Relaxed structures: C

One point defect at a time was put into strained C: C vacancy; H interstitial; O interstitial. The perfect cell has 32 atoms. Its lattice was held, and the atoms relaxed.

A neutral C vacancy in C (I41/amd), under -1% of biaxial strain in the (001) plane, 32-atom cell, spin-polarized, relaxed in PBEsol (VASP):
{"group": "I-42m", "cell": {"a": 7.042, "c": 7.132}, "sites": [["C", "2b", 0, 0, 0.5], ["C", "4c", 0, 0.5, 0], ["C", "8i", 0.1245, 0.1245, 0.6251], ["C", "8i", 0.1325, 0.1325, 0.1348], ["C", "8i", 0.2477, 0.2477, 0.9999], ["C", "16j", 0.0001, 0.249, 0.2495], ["C", "16j", 0.1237, 0.3742, 0.8761]]}

A neutral H interstitial in C (I41/amd), under -1% of biaxial strain in the (001) plane, 32-atom cell, relaxed in PBEsol (VASP):
{"group": "C2/m", "cell": {"a": 7.132, "b": 9.959, "c": 6.125, "beta": 125.61}, "sites": [["C", "4i", 0.1231, 0.5, 0.868], ["C", "4i", 0.124, 0.5, 0.6227], ["C", "4i", 0.1329, 0, 0.8857], ["C", "4i", 0.1837, 0, 0.683], ["C", "8j", 0.0011, 0.1246, 0.8748], ["C", "8j", 0.0047, 0.3723, 0.8771], ["C", "8j", 0.1257, 0.2491, 0.6259], ["C", "8j", 0.1267, 0.2493, 0.8759], ["C", "8j", 0.2401, 0.3733, 0.367], ["C", "8j", 0.2495, 0.3754, 0.6235], ["H", "2c", 0, 0, 0.5]]}

A neutral O interstitial in C (I41/amd), under -1% of biaxial strain in the (001) plane, 32-atom cell, relaxed in PBEsol (VASP):
{"group": "C2", "cell": {"a": 7.132, "b": 9.959, "c": 6.125, "beta": 125.61}, "sites": [["C", "4c", 0, 0.0005, 0.3097], ["C", "4c", 0.0001, 0.2487, 0.3739], ["C", "4c", 0.0007, 0.7491, 0.3712], ["C", "4c", 0.0019, 0.4992, 0.3791], ["C", "4c", 0.1263, 0.623, 0.3754], ["C", "4c", 0.1266, 0.6243, 0.123], ["C", "4c", 0.1268, 0.3751, 0.3805], ["C", "4c", 0.1277, 0.127, 0.1245], ["C", "4c", 0.1279, 0.3758, 0.1257], ["C", "4c", 0.1279, 0.1276, 0.368], ["C", "4c", 0.1308, 0.8692, 0.1161], ["C", "4c", 0.1328, 0.8691, 0.351], ["C", "4c", 0.2419, 0.4996, 0.8629], ["C", "4c", 0.2423, 0.5019, 0.1014], ["C", "4c", 0.2474, 0.2475, 0.8795], ["C", "4c", 0.2497, 0.7495, 0.8744], ["O", "2b", 0, 0.9506, 0.5]]}
